Crystal record: Mn3NiSn8 (P422)

Mn3NiSn8 was built from CoSn2 (I4/mcm) by replacing Co by Ni, then replacing 75% of the Ni by Mn in an ordered pattern.

VASP relaxed the cell in r2SCAN, with PBE PAW potentials (Mn_pv, Ni, Sn_d), a 500 eV cutoff, Gaussian smearing of 0.1 eV. A copy was also relaxed with PBEsol (VASP) and the machine-learned potential MACE-MPA-0.

Computing times, on virtual CPUs of a shared AMD EPYC server
Method | k-points | One run
r2SCAN (VASP) | 5×5×5 | not given
PBEsol (VASP) | 5×5×5 | not given
MACE-MPA-0 | n/a | under 1 s on 1 CPU
PBEsol+DMFT (w2dynamics) | 6×6×6 | 16 min on 16 CPUs
One run is the wall time to compute the 12-atom cell from scratch, at fixed geometry with those k-points, plus any analysis of its bands, orbitals and charges, which differs between methods. DMFT's k-points and times are for primitive cells, which can have fewer atoms, and one run covers its bands and all the iterations of its loop.

r2SCAN tends to overstate a metal's moments. The formation energy's elemental references include antiferromagnetic fcc Mn. Bulk Mn3NiSn8 was computed with parallel spins. At its relaxed geometry under PBEsol, one antiparallel start ends about 25 meV per magnetic atom lower, so the moment, gap and stability given are not the ground state's. That test may not hold for r2SCAN, which finds much larger moments.

The crystal is tetragonal (P422). Its primitive cell in extended XYZ format, in Å:
12
Lattice="0 0 -5.6985 0 6.6139 0 6.6139 0 0" pbc="T T T"
Mn 0 0 -4.274
Mn 3.307 3.307 -1.425
Mn 3.307 3.307 -4.274
Ni 0 0 -1.425
Sn 1.056 4.443 -0.065
Sn 4.443 1.056 -2.785
Sn 2.17 5.558 -2.785
Sn 5.558 2.17 -0.065
Sn 2.17 1.056 -0.065
Sn 5.558 4.443 -2.785
Sn 1.056 2.17 -2.785
Sn 4.443 5.558 -0.065

Property | r2SCAN | PBEsol | MACE-MPA-0
Formation energy (eV/atom) | 0.021 | −0.071 | −0.033
Spin moment per atom (μB) | 0.85 | 0.47 | n/a
Volume per atom (Å³) | 20.77 | 18.63 | 20.15
Bulk modulus (GPa) | n/a | n/a | 56

It has no band gap in r2SCAN, and the states at the Fermi level are mainly Mn d and Sn p. Dynamical mean-field theory (PBEsol+DMFT in w2dynamics; U = 6 eV and J = 0.76 eV on Mn d; U = 8.5 eV and J = 0.93 eV on Ni d) describes the paramagnet at 600 K. Such results depend on U and J. The paramagnet is a bad metal, in which d electrons of Mn scatter too strongly to form quasiparticles, so it has no mass enhancement. It has unscreened d moments of up to 3.4 μB.

At 0 K, MACE-MPA-0 finds no imaginary vibration in a supercell of 24 atoms. In r2SCAN it is unstable against its elements.